Relaxed structures: CdHgZn2Te4

In CdHgZn2Te4, one Zn atom in 8 was replaced by Mg or Al. All runs used one cell of 32 atoms, in which the atoms and the lattice relaxed.

CdHgZn2Te4 (Pmm2), relaxed in r2SCAN:
{"group": "Pmm2", "cell": {"a": 4.465, "b": 8.924, "c": 6.385}, "sites": [["Cd", "1a", 0, 0, 0.0006], ["Hg", "1b", 0, 0.5, 0.9998], ["Te", "1c", 0.5, 0, 0.2703], ["Te", "1d", 0.5, 0.5, 0.2716], ["Te", "2g", 0, 0.2493, 0.7289], ["Zn", "2h", 0.5, 0.2501, 0.5]]}

CdHgZn2Te4 (Pmm2), relaxed in PBEsol:
{"group": "Pmm2", "cell": {"a": 4.428, "b": 8.85, "c": 6.319}, "sites": [["Cd", "1a", 0, 0, 0.0004], ["Hg", "1b", 0, 0.5, 0.9999], ["Te", "1c", 0.5, 0, 0.2698], ["Te", "1d", 0.5, 0.5, 0.2713], ["Te", "2g", 0, 0.2493, 0.7292], ["Zn", "2h", 0.5, 0.25, 0.5]]}

Mg substituting for Zn in CdHgZn2Te4 (Pmm2), 1 in 8, relaxed in r2SCAN:
32
Lattice="0 8.968 6.3899 0 -8.9675 6.3892 8.9731 -0.0003 -6.3896" pbc="T T T"
Te 8.871 2.236 -4.712
Te 8.972 -2.232 -4.646
Zn 6.731 -2.244 -3.195
Te 6.734 -0.004 -1.738
Hg 4.511 -4.467 0.015
Hg 8.956 -4.457 -0.013
Cd 4.504 -0.017 -0.016
Cd 8.956 -0.017 0.009
Hg 8.948 4.501 0.015
Te 4.462 -6.732 1.719
Te 4.488 -2.232 1.744
Te 8.972 -2.239 1.746
Te 4.588 2.237 1.677
Te 4.488 6.729 1.746
Zn 2.243 -6.725 3.194
Zn 6.683 -6.729 3.184
Zn 2.243 -2.291 3.202
Zn 6.729 -2.244 3.195
Mg 2.243 2.242 3.194
Zn 6.777 2.239 3.184
Te 6.733 -4.485 4.641
Te 6.727 4.483 4.642
Te 2.243 -4.507 4.668
Te 2.243 -0.101 4.716
Te 6.725 -0.004 4.651
Te 2.243 4.585 4.711
Hg 4.503 -4.457 6.376
Cd 4.504 -0.017 6.399
Cd 8.956 -0.017 6.374
Te 0.024 2.236 8.109
Zn 2.243 -2.196 9.597
Te 2.243 0.025 11.066

Mg substituting for Zn in CdHgZn2Te4 (Pmm2), 1 in 8, relaxed in PBEsol:
32
Lattice="0 8.8971 6.3229 0 -8.8972 6.3231 8.9024 0 -6.323" pbc="T T T"
Te 8.9 -2.215 -4.6
Zn 6.677 -2.225 -3.162
Te 6.681 -0.004 -1.718
Hg 4.475 -4.432 0.012
Hg 8.887 -4.423 -0.012
Cd 4.469 -0.019 -0.014
Cd 8.883 -0.017 0.01
Hg 8.879 4.465 0.012
Te 4.425 -6.679 1.697
Te 8.79 -6.679 1.654
Te 4.453 -2.215 1.723
Te 8.901 -2.221 1.725
Te 4.564 2.218 1.654
Te 4.453 6.676 1.725
Zn 2.226 -6.673 3.161
Zn 6.624 -6.676 3.155
Zn 2.226 -2.277 3.166
Zn 6.676 -2.225 3.161
Mg 2.226 2.222 3.16
Zn 6.73 2.221 3.155
Te 2.226 -4.474 4.623
Te 6.679 -4.449 4.596
Te 6.673 -0.004 4.605
Te 6.674 4.449 4.595
Te 2.226 -0.112 4.675
Te 2.226 4.56 4.665
Hg 4.467 -4.423 6.311
Cd 4.47 -0.017 6.333
Cd 8.885 -0.019 6.309
Te 0.026 2.219 8.02
Zn 2.226 -2.171 9.493
Te 2.226 0.027 10.956

Al substituting for Zn in CdHgZn2Te4 (Pmm2), 1 in 8, relaxed in r2SCAN:
32
Lattice="0 8.9346 6.4555 0 -8.9292 6.4481 8.9394 -0.0027 -6.4518" pbc="T T T"
Te 8.936 -2.218 -4.701
Zn 6.702 2.22 -3.188
Te 6.702 -0.008 -1.735
Hg 4.523 -4.483 0.035
Cd 4.452 -0.021 -0.019
Cd 8.911 0.016 0.015
Hg 8.886 4.449 0.038
Te 0.012 2.232 1.745
Te 4.457 2.232 1.745
Te 4.484 -6.719 1.773
Te 4.473 -2.215 1.751
Te 8.925 2.213 1.777
Te 4.469 6.719 1.758
Zn 2.235 -2.25 3.178
Zn 6.705 -2.233 3.225
Al 2.235 2.239 3.224
Zn 6.704 6.698 3.229
Zn 6.707 2.223 3.264
Te 2.235 -4.459 4.664
Te 6.708 -4.469 4.682
Te 2.235 0.009 4.71
Te 6.707 -0.006 4.717
Te 2.235 4.449 4.707
Te 6.701 4.463 4.686
Hg 0.012 -4.396 6.414
Hg 4.458 -4.396 6.414
Cd 0.018 8.914 6.436
Cd 4.498 0.019 6.467
Te 0.001 -2.211 8.206
Zn 2.235 -2.24 9.646
Zn 2.235 2.225 9.679
Te 2.235 -0.02 11.145

Al substituting for Zn in CdHgZn2Te4 (Pmm2), 1 in 8, relaxed in PBEsol:
32
Lattice="0 8.8667 6.3773 0 -8.863 6.3723 8.8762 -0.0018 -6.3748" pbc="T T T"
Te 8.872 2.215 -4.662
Te 8.873 -2.205 -4.649
Zn 6.651 2.207 -3.151
Te 6.654 -0.008 -1.713
Hg 4.485 -4.449 0.029
Cd 4.422 -0.023 -0.019
Cd 8.847 0.015 0.014
Hg 8.829 4.415 0.031
Te 4.45 -6.665 1.747
Te 4.441 -2.203 1.726
Te 4.443 2.216 1.712
Te 8.864 2.2 1.75
Te 4.439 6.666 1.732
Zn 2.219 -2.231 3.142
Zn 6.657 -2.217 3.186
Al 2.219 2.221 3.186
Zn 6.664 2.208 3.224
Zn 6.658 6.648 3.189
Te 2.219 -4.425 4.617
Te 6.658 -4.435 4.635
Te 6.656 4.43 4.638
Te 2.219 -0.006 4.665
Te 6.66 -0.006 4.661
Te 2.219 4.434 4.665
Hg 0.013 -4.373 6.343
Hg 4.425 -4.373 6.343
Cd 4.468 0.017 6.389
Cd 0.016 8.844 6.358
Te 0 -2.197 8.105
Zn 2.219 -2.216 9.529
Zn 2.219 2.21 9.563
Te 2.219 -0.017 11.015
